Relaxed structures: SnGe2Se2Te

In SnGe2Se2Te, a fraction x of the Se atoms was replaced by S. Every composition used one cell of 18 atoms with 6 of these sites, and the atoms and the lattice relaxed.

SnGe2Se2Te (P3m1), relaxed in PBE (VASP):
{"group": "P3m1", "cell": {"a": 4.152, "c": 10.796}, "sites": [["Ge", "1a", 0, 0, 0.024], ["Ge", "1c", "2/3", "1/3", 0.3284], ["Se", "1b", "1/3", "2/3", 0.1435], ["Se", "1c", "2/3", "1/3", 0.8377], ["Sn", "1b", "1/3", "2/3", 0.6962], ["Te", "1a", 0, 0, 0.4702]]}

SnGe2S2Te (P3m1), relaxed in PBE (VASP):
{"group": "P3m1", "cell": {"a": 4.048, "c": 10.574}, "sites": [["Ge", "1a", 0, 0, 0.9745], ["Ge", "1c", "2/3", "1/3", 0.6792], ["S", "1b", "1/3", "2/3", 0.8629], ["S", "1c", "2/3", "1/3", 0.16], ["Sn", "1b", "1/3", "2/3", 0.2934], ["Te", "1a", 0, 0, 0.5301]]}
